Relaxed structures: C8H8Br4

Biaxial strain was applied to C8H8Br4 in the (001) plane. Positive strain is tensile. The atoms and the rest of the lattice relaxed, so that the only stress is the imposed one.

C8H8Br4 (P21/c), relaxed in HSE06+D3 (VASP):
{"group": "P2_1/c", "cell": {"a": 6.658, "b": 12.636, "c": 8.476, "beta": 128.98}, "sites": [["Br", "4e", 0.1297, 0.2203, 0.0479], ["Br", "4e", 0.2551, 0.5893, 0.4347], ["C", "4e", 0.0945, 0.1191, 0.1925], ["C", "4e", 0.2612, 0.5076, 0.9758], ["C", "4e", 0.2929, 0.0749, 0.3661], ["C", "4e", 0.4314, 0.6045, 0.0287], ["H", "4e", 0.0612, 0.5331, 0.8876], ["H", "4e", 0.3174, 0.0273, 0.6169], ["H", "4e", 0.3584, 0.6455, 0.8877], ["H", "4e", 0.4141, 0.6594, 0.1184]]}

C8H8Br4 (P21/c), +0.75% biaxial strain in the (001) plane, relaxed in HSE06+D3 (VASP):
{"group": "P2_1/c", "cell": {"a": 6.698, "b": 12.692, "c": 8.485, "beta": 129.22}, "sites": [["Br", "4e", 0.1264, 0.2204, 0.0785], ["Br", "4e", 0.2541, 0.5894, 0.8203], ["C", "4e", 0.0938, 0.119, 0.9011], ["C", "4e", 0.2632, 0.5077, 0.2867], ["C", "4e", 0.2928, 0.0747, 0.9266], ["C", "4e", 0.4327, 0.6041, 0.4037], ["H", "4e", 0.0639, 0.5332, 0.1756], ["H", "4e", 0.3207, 0.027, 0.7025], ["H", "4e", 0.3582, 0.6449, 0.4709], ["H", "4e", 0.4172, 0.6589, 0.2977]]}

C8H8Br4 (P21/c), +0.75% biaxial strain in the (001) plane, relaxed in rVV10 (our DFT code):
{"group": "P2_1/c", "cell": {"a": 6.556, "b": 12.422, "c": 8.176, "beta": 128.13}, "sites": [["Br", "4e", 0.1231, 0.2237, 0.0245], ["Br", "4e", 0.2712, 0.5892, 0.4487], ["C", "4e", 0.0872, 0.1201, 0.1799], ["C", "4e", 0.2556, 0.5089, 0.9746], ["C", "4e", 0.2878, 0.0755, 0.3591], ["C", "4e", 0.4338, 0.6072, 0.034], ["H", "4e", 0.0547, 0.5369, 0.8833], ["H", "4e", 0.3062, 0.0277, 0.6183], ["H", "4e", 0.3639, 0.6508, 0.8903], ["H", "4e", 0.416, 0.6624, 0.1291]]}

C8H8Br4 (P21/c), +0.75% biaxial strain in the (001) plane, relaxed in r2SCAN+D3(BJ) (our DFT code):
{"group": "P2_1/c", "cell": {"a": 6.584, "b": 12.439, "c": 8.209, "beta": 128.0}, "sites": [["Br", "4e", 0.1266, 0.2228, 0.0341], ["Br", "4e", 0.2587, 0.5888, 0.4393], ["C", "4e", 0.0922, 0.1195, 0.1858], ["C", "4e", 0.26, 0.5085, 0.9772], ["C", "4e", 0.2909, 0.0751, 0.3623], ["C", "4e", 0.4344, 0.6064, 0.0331], ["H", "4e", 0.0615, 0.5358, 0.8889], ["H", "4e", 0.3133, 0.0277, 0.6204], ["H", "4e", 0.3644, 0.6488, 0.8901], ["H", "4e", 0.4172, 0.6616, 0.1268]]}

C8H8Br4 (P21/c), +1.5% biaxial strain in the (001) plane, relaxed in HSE06+D3 (VASP):
{"group": "P2_1/c", "cell": {"a": 6.671, "b": 12.786, "c": 8.485, "beta": 128.73}, "sites": [["Br", "4e", 0.1256, 0.2205, 0.0768], ["Br", "4e", 0.2524, 0.59, 0.8185], ["C", "4e", 0.0943, 0.1191, 0.9013], ["C", "4e", 0.2648, 0.5077, 0.2882], ["C", "4e", 0.2935, 0.0745, 0.927], ["C", "4e", 0.433, 0.6035, 0.4045], ["H", "4e", 0.066, 0.5328, 0.1782], ["H", "4e", 0.3234, 0.0263, 0.7041], ["H", "4e", 0.3572, 0.6438, 0.4714], ["H", "4e", 0.4184, 0.6579, 0.2992]]}

C8H8Br4 (P21/c), +1.5% biaxial strain in the (001) plane, relaxed in rVV10 (our DFT code):
{"group": "P2_1/c", "cell": {"a": 6.571, "b": 12.514, "c": 8.166, "beta": 128.11}, "sites": [["Br", "4e", 0.1203, 0.2243, 0.0952], ["Br", "4e", 0.2705, 0.5893, 0.8214], ["C", "4e", 0.0865, 0.1201, 0.9065], ["C", "4e", 0.257, 0.5094, 0.2827], ["C", "4e", 0.2876, 0.0751, 0.9285], ["C", "4e", 0.4349, 0.6067, 0.4015], ["H", "4e", 0.0567, 0.5373, 0.1746], ["H", "4e", 0.3081, 0.0264, 0.689], ["H", "4e", 0.3641, 0.6497, 0.4755], ["H", "4e", 0.4187, 0.6618, 0.2897]]}

C8H8Br4 (P21/c), +1.5% biaxial strain in the (001) plane, relaxed in r2SCAN+D3(BJ) (our DFT code):
{"group": "P2_1/c", "cell": {"a": 6.617, "b": 12.531, "c": 8.199, "beta": 128.14}, "sites": [["Br", "4e", 0.1253, 0.2231, 0.0906], ["Br", "4e", 0.257, 0.589, 0.8169], ["C", "4e", 0.0924, 0.1195, 0.9067], ["C", "4e", 0.2613, 0.5089, 0.2845], ["C", "4e", 0.2911, 0.0747, 0.9289], ["C", "4e", 0.4351, 0.6058, 0.4028], ["H", "4e", 0.0634, 0.536, 0.176], ["H", "4e", 0.3149, 0.0266, 0.694], ["H", "4e", 0.3644, 0.6476, 0.4762], ["H", "4e", 0.4188, 0.661, 0.2929]]}

C8H8Br4 (P21/c), +2.25% biaxial strain in the (001) plane, relaxed in rVV10 (our DFT code):
{"group": "P2_1/c", "cell": {"a": 6.546, "b": 12.607, "c": 8.168, "beta": 127.63}, "sites": [["Br", "4e", 0.1183, 0.2245, 0.0926], ["Br", "4e", 0.2696, 0.5897, 0.8201], ["C", "4e", 0.086, 0.1199, 0.9064], ["C", "4e", 0.2579, 0.5097, 0.2844], ["C", "4e", 0.2874, 0.0746, 0.929], ["C", "4e", 0.4361, 0.606, 0.4024], ["H", "4e", 0.0584, 0.5379, 0.1785], ["H", "4e", 0.308, 0.0256, 0.6895], ["H", "4e", 0.3651, 0.6489, 0.4766], ["H", "4e", 0.4208, 0.6606, 0.2912]]}

C8H8Br4 (P21/c), +2.25% biaxial strain in the (001) plane, relaxed in r2SCAN+D3(BJ) (our DFT code):
{"group": "P2_1/c", "cell": {"a": 6.596, "b": 12.624, "c": 8.202, "beta": 127.67}, "sites": [["Br", "4e", 0.1228, 0.2228, 0.0878], ["Br", "4e", 0.2565, 0.5892, 0.8164], ["C", "4e", 0.0914, 0.1191, 0.906], ["C", "4e", 0.2627, 0.5093, 0.2861], ["C", "4e", 0.2906, 0.074, 0.929], ["C", "4e", 0.437, 0.6051, 0.4035], ["H", "4e", 0.0658, 0.5366, 0.1795], ["H", "4e", 0.3147, 0.026, 0.6942], ["H", "4e", 0.366, 0.6472, 0.4763], ["H", "4e", 0.4219, 0.6596, 0.2938]]}

C8H8Br4 (P21/c), +2.25% biaxial strain in the (001) plane, other dimensions held, relaxed in HSE06+D3 (VASP):
{"group": "P2_1/c", "cell": {"a": 6.728, "b": 12.881, "c": 8.52, "beta": 128.6}, "sites": [["Br", "4e", 0.1302, 0.2193, 0.0776], ["Br", "4e", 0.244, 0.5902, 0.8156], ["C", "4e", 0.0993, 0.1188, 0.9026], ["C", "4e", 0.2682, 0.5069, 0.2893], ["C", "4e", 0.2964, 0.0744, 0.9278], ["C", "4e", 0.4326, 0.6025, 0.4041], ["H", "4e", 0.0711, 0.5312, 0.179], ["H", "4e", 0.3282, 0.027, 0.7068], ["H", "4e", 0.356, 0.6424, 0.4698], ["H", "4e", 0.4181, 0.6564, 0.2991]]}

C8H8Br4 (P21/c), +2.25% biaxial strain in the (001) plane, other dimensions held, relaxed in rVV10 (our DFT code):
{"group": "P2_1/c", "cell": {"a": 6.645, "b": 12.607, "c": 8.253, "beta": 128.31}, "sites": [["Br", "4e", 0.1232, 0.2232, 0.0919], ["Br", "4e", 0.2639, 0.5888, 0.821], ["C", "4e", 0.0904, 0.1197, 0.9052], ["C", "4e", 0.2605, 0.5087, 0.2835], ["C", "4e", 0.2901, 0.0751, 0.9278], ["C", "4e", 0.4345, 0.606, 0.402], ["H", "4e", 0.0614, 0.5357, 0.174], ["H", "4e", 0.3145, 0.0266, 0.6929], ["H", "4e", 0.3621, 0.6481, 0.4739], ["H", "4e", 0.4186, 0.6609, 0.2917]]}

C8H8Br4 (P21/c), +2.25% biaxial strain in the (001) plane, other dimensions held, relaxed in r2SCAN+D3(BJ) (our DFT code):
{"group": "P2_1/c", "cell": {"a": 6.682, "b": 12.624, "c": 8.282, "beta": 128.27}, "sites": [["Br", "4e", 0.129, 0.222, 0.0413], ["Br", "4e", 0.2498, 0.5889, 0.4329], ["C", "4e", 0.0969, 0.1194, 0.1915], ["C", "4e", 0.2654, 0.5078, 0.9803], ["C", "4e", 0.2943, 0.0751, 0.3663], ["C", "4e", 0.4339, 0.605, 0.0309], ["H", "4e", 0.0686, 0.5336, 0.8941], ["H", "4e", 0.3232, 0.027, 0.6247], ["H", "4e", 0.3605, 0.6455, 0.8867], ["H", "4e", 0.4179, 0.6602, 0.1233]]}
